Relaxed structures: Pb5SnO6

Sheets with different numbers of layers were taken from layered Pb5SnO6, stacked as in the bulk. Each sheet stands free in vacuum, and its atoms and in-plane lattice relaxed.

Pb5SnO6 (Pm), relaxed in rVV10:
{"group": "Pm", "cell": {"a": 6.392, "b": 4.106, "c": 9.401, "beta": 96.41}, "sites": [["O", "1a", 0.0092, 0, 0.9986], ["O", "1a", 0.3535, 0, 0.6752], ["O", "1a", 0.6601, 0, 0.3377], ["O", "1b", 0.1753, 0.5, 0.8237], ["O", "1b", 0.4833, 0.5, 0.5069], ["O", "1b", 0.8351, 0.5, 0.1665], ["Pb", "1a", 0.0066, 0, 0.751], ["Pb", "1a", 0.3335, 0, 0.4237], ["Pb", "1a", 0.6754, 0, 0.0828], ["Pb", "1b", 0.1648, 0.5, 0.0777], ["Pb", "1b", 0.8196, 0.5, 0.4146], ["Sn", "1b", 0.4834, 0.5, 0.7415]]}

A sheet of Pb5SnO6 (Pm), 1 layer, relaxed in rVV10:
12
Lattice="4.1769 0 0 0 11.5111 0 0 0 15.4107" pbc="T T F"
Pb 2.088 0.06 6.463
Pb 2.088 7.614 6.463
Sn 2.088 3.837 6.569
O 0 0.045 7.608
O 0 3.837 7.565
O 0 7.629 7.608
O 2.088 9.593 7.734
O 2.088 2.013 7.81
O 2.088 5.661 7.81
Pb 0 1.95 8.936
Pb 0 5.725 8.936
Pb 0 9.593 8.88

A sheet of Pb5SnO6 (Pm), 2 layers, relaxed in rVV10:
24
Lattice="4.1297 0 0 0 11.7453 0 0 0 20.3716" pbc="T T F"
Pb 2.065 0.061 6.411
Pb 2.065 7.772 6.412
Sn 2.065 3.916 6.508
O 0 3.93 7.532
O 0 0.046 7.586
O 0 7.77 7.585
O 2.065 9.786 7.631
O 2.065 2.056 7.707
O 2.065 5.776 7.727
Pb 0 9.804 8.82
Pb 0 1.977 8.873
Pb 0 5.838 8.857
Pb 2.065 3.875 11.519
Pb 2.065 7.869 11.496
Sn 2.065 0 11.572
O 0 11.743 12.56
O 0 3.869 12.709
O 0 7.878 12.681
O 2.065 1.839 12.784
O 2.065 5.879 12.757
O 2.065 9.899 12.771
Pb 0 1.902 13.942
Pb 0 5.881 13.928
Pb 0 9.834 13.929
